Relaxed structures: Cs2SnBr2Cl4

In Cs2SnBr2Cl4, one Br atom in 8 was replaced by Se, Te or I. All runs used one cell of 36 atoms, in which the atoms and the lattice relaxed.

Cs2SnBr2Cl4 (I4/mmm), relaxed in WC (SIESTA):
{"group": "I4/mmm", "cell": {"a": 7.496, "c": 10.253}, "sites": [["Br", "4e", 0, 0, 0.256], ["Cl", "8h", 0.2351, 0.2351, 0], ["Cs", "4d", 0, 0.5, 0.25], ["Sn", "2a", 0, 0, 0]]}

Se substituting for Br in Cs2SnBr2Cl4 (I4/mmm), 1 in 8, spin-polarized, relaxed in r2SCAN (our DFT code):
{"group": "I4mm", "cell": {"a": 10.816, "c": 20.696}, "sites": [["Br", "2a", 0, 0, 0.1268], ["Br", "2a", 0, 0, 0.6226], ["Br", "2a", 0, 0, 0.8749], ["Br", "4b", 0, 0.5, 0.1248], ["Br", "4b", 0, 0.5, 0.3763], ["Cl", "8d", 0, 0.2279, 0.0007], ["Cl", "8d", 0, 0.2307, 0.4987], ["Cl", "8d", 0, 0.2718, 0.2509], ["Cl", "8d", 0, 0.2718, 0.7503], ["Cs", "8c", 0.2473, 0.2473, 0.8758], ["Cs", "8c", 0.2489, 0.2489, 0.6244], ["Se", "2a", 0, 0, 0.3716], ["Sn", "2a", 0, 0, 0.0011], ["Sn", "2a", 0, 0, 0.4964], ["Sn", "4b", 0, 0.5, 0.2506]]}

Se substituting for Br in Cs2SnBr2Cl4 (I4/mmm), 1 in 8, spin-polarized, relaxed in PBEsol (our DFT code):
{"group": "I4mm", "cell": {"a": 10.666, "c": 20.401}, "sites": [["Br", "2a", 0, 0, 0.1285], ["Br", "2a", 0, 0, 0.6231], ["Br", "2a", 0, 0, 0.8737], ["Br", "4b", 0, 0.5, 0.1236], ["Br", "4b", 0, 0.5, 0.378], ["Cl", "8d", 0, 0.2307, 0.0009], ["Cl", "8d", 0, 0.2337, 0.4981], ["Cl", "8d", 0, 0.2687, 0.2513], ["Cl", "8d", 0, 0.2689, 0.7504], ["Cs", "8c", 0.2475, 0.2475, 0.8759], ["Cs", "8c", 0.2487, 0.2487, 0.6244], ["Se", "2a", 0, 0, 0.3692], ["Sn", "2a", 0, 0, 0.0013], ["Sn", "2a", 0, 0, 0.4953], ["Sn", "4b", 0, 0.5, 0.2509]]}

Se substituting for Br in Cs2SnBr2Cl4 (I4/mmm), 1 in 8, spin-polarized, relaxed in WC (SIESTA):
{"group": "I4mm", "cell": {"a": 10.638, "c": 20.288}, "sites": [["Br", "2a", 0, 0, 0.1305], ["Br", "2a", 0, 0, 0.6248], ["Br", "2a", 0, 0, 0.8718], ["Br", "4b", 0, 0.5, 0.1218], ["Br", "4b", 0, 0.5, 0.3799], ["Cl", "8d", 0, 0.2342, 0.0009], ["Cl", "8d", 0, 0.237, 0.498], ["Cl", "8d", 0, 0.2651, 0.2515], ["Cl", "8d", 0, 0.2654, 0.7504], ["Cs", "8c", 0.2473, 0.2473, 0.8759], ["Cs", "8c", 0.2485, 0.2485, 0.6244], ["Se", "2a", 0, 0, 0.3665], ["Sn", "2a", 0, 0, 0.0015], ["Sn", "2a", 0, 0, 0.4948], ["Sn", "4b", 0, 0.5, 0.251]]}

Te substituting for Br in Cs2SnBr2Cl4 (I4/mmm), 1 in 8, spin-polarized, relaxed in r2SCAN (our DFT code):
{"group": "I4mm", "cell": {"a": 10.895, "c": 20.639}, "sites": [["Br", "2a", 0, 0, 0.1284], ["Br", "2a", 0, 0, 0.623], ["Br", "2a", 0, 0, 0.8756], ["Br", "4b", 0, 0.5, 0.1241], ["Br", "4b", 0, 0.5, 0.3763], ["Cl", "8d", 0, 0.2262, 0.0017], ["Cl", "8d", 0, 0.2303, 0.4996], ["Cl", "8d", 0, 0.273, 0.7503], ["Cl", "8d", 0, 0.2737, 0.2502], ["Cs", "8c", 0.2435, 0.2435, 0.8767], ["Cs", "8c", 0.2477, 0.2477, 0.6245], ["Sn", "2a", 0, 0, 0.0025], ["Sn", "2a", 0, 0, 0.4964], ["Sn", "4b", 0, 0.5, 0.2502], ["Te", "2a", 0, 0, 0.3613]]}

Te substituting for Br in Cs2SnBr2Cl4 (I4/mmm), 1 in 8, spin-polarized, relaxed in PBEsol (our DFT code):
{"group": "I4mm", "cell": {"a": 10.741, "c": 20.318}, "sites": [["Br", "2a", 0, 0, 0.1303], ["Br", "2a", 0, 0, 0.6229], ["Br", "2a", 0, 0, 0.8744], ["Br", "4b", 0, 0.5, 0.123], ["Br", "4b", 0, 0.5, 0.3784], ["Cl", "8d", 0, 0.2292, 0.002], ["Cl", "8d", 0, 0.2332, 0.4983], ["Cl", "8d", 0, 0.27, 0.7506], ["Cl", "8d", 0, 0.2704, 0.2513], ["Cs", "8c", 0.2438, 0.2438, 0.8769], ["Cs", "8c", 0.2473, 0.2473, 0.6243], ["Sn", "2a", 0, 0, 0.0029], ["Sn", "2a", 0, 0, 0.4944], ["Sn", "4b", 0, 0.5, 0.2508], ["Te", "2a", 0, 0, 0.3575]]}

Te substituting for Br in Cs2SnBr2Cl4 (I4/mmm), 1 in 8, spin-polarized, relaxed in WC (SIESTA):
{"group": "I4mm", "cell": {"a": 10.712, "c": 20.206}, "sites": [["Br", "2a", 0, 0, 0.1322], ["Br", "2a", 0, 0, 0.625], ["Br", "2a", 0, 0, 0.8724], ["Br", "4b", 0, 0.5, 0.121], ["Br", "4b", 0, 0.5, 0.3802], ["Cl", "8d", 0, 0.2326, 0.0019], ["Cl", "8d", 0, 0.2365, 0.4984], ["Cl", "8d", 0, 0.2665, 0.7505], ["Cl", "8d", 0, 0.2667, 0.2514], ["Cs", "8c", 0.2437, 0.2437, 0.8768], ["Cs", "8c", 0.2472, 0.2472, 0.6244], ["Sn", "2a", 0, 0, 0.0029], ["Sn", "2a", 0, 0, 0.4944], ["Sn", "4b", 0, 0.5, 0.2508], ["Te", "2a", 0, 0, 0.3555]]}

I substituting for Br in Cs2SnBr2Cl4 (I4/mmm), 1 in 8, relaxed in r2SCAN (our DFT code):
{"group": "I4mm", "cell": {"a": 10.847, "c": 20.879}, "sites": [["Br", "2a", 0, 0, 0.1257], ["Br", "2a", 0, 0, 0.6264], ["Br", "2a", 0, 0, 0.8756], ["Br", "4b", 0, 0.5, 0.1243], ["Br", "4b", 0, 0.5, 0.3744], ["Cl", "8d", 0, 0.2272, 0.0005], ["Cl", "8d", 0, 0.2281, 0.502], ["Cl", "8d", 0, 0.2724, 0.7497], ["Cl", "8d", 0, 0.2733, 0.2489], ["Cs", "8c", 0.2457, 0.2457, 0.8754], ["Cs", "8c", 0.2495, 0.2495, 0.6252], ["I", "2a", 0, 0, 0.3667], ["Sn", "2a", 0, 0, 0.001], ["Sn", "2a", 0, 0, 0.5017], ["Sn", "4b", 0, 0.5, 0.2492]]}

I substituting for Br in Cs2SnBr2Cl4 (I4/mmm), 1 in 8, relaxed in PBEsol (our DFT code):
{"group": "I4mm", "cell": {"a": 10.695, "c": 20.62}, "sites": [["Br", "2a", 0, 0, 0.1268], ["Br", "2a", 0, 0, 0.6276], ["Br", "2a", 0, 0, 0.8743], ["Br", "4b", 0, 0.5, 0.1232], ["Br", "4b", 0, 0.5, 0.3756], ["Cl", "8d", 0, 0.2301, 0.0004], ["Cl", "8d", 0, 0.231, 0.5019], ["Cl", "8d", 0, 0.2695, 0.7498], ["Cl", "8d", 0, 0.2703, 0.2491], ["Cs", "8c", 0.2459, 0.2459, 0.8754], ["Cs", "8c", 0.2494, 0.2494, 0.6252], ["I", "2a", 0, 0, 0.3655], ["Sn", "2a", 0, 0, 0.0008], ["Sn", "2a", 0, 0, 0.5016], ["Sn", "4b", 0, 0.5, 0.2493]]}

I substituting for Br in Cs2SnBr2Cl4 (I4/mmm), 1 in 8, relaxed in WC (SIESTA):
{"group": "I4mm", "cell": {"a": 10.669, "c": 20.505}, "sites": [["Br", "2a", 0, 0, 0.1286], ["Br", "2a", 0, 0, 0.6294], ["Br", "2a", 0, 0, 0.8723], ["Br", "4b", 0, 0.5, 0.1214], ["Br", "4b", 0, 0.5, 0.3775], ["Cl", "8d", 0, 0.2335, 0.0003], ["Cl", "8d", 0, 0.2344, 0.5019], ["Cl", "8d", 0, 0.2661, 0.7498], ["Cl", "8d", 0, 0.2668, 0.2491], ["Cs", "8c", 0.2459, 0.2459, 0.8754], ["Cs", "8c", 0.2494, 0.2494, 0.6251], ["I", "2a", 0, 0, 0.364], ["Sn", "2a", 0, 0, 0.0008], ["Sn", "2a", 0, 0, 0.5015], ["Sn", "4b", 0, 0.5, 0.2494]]}
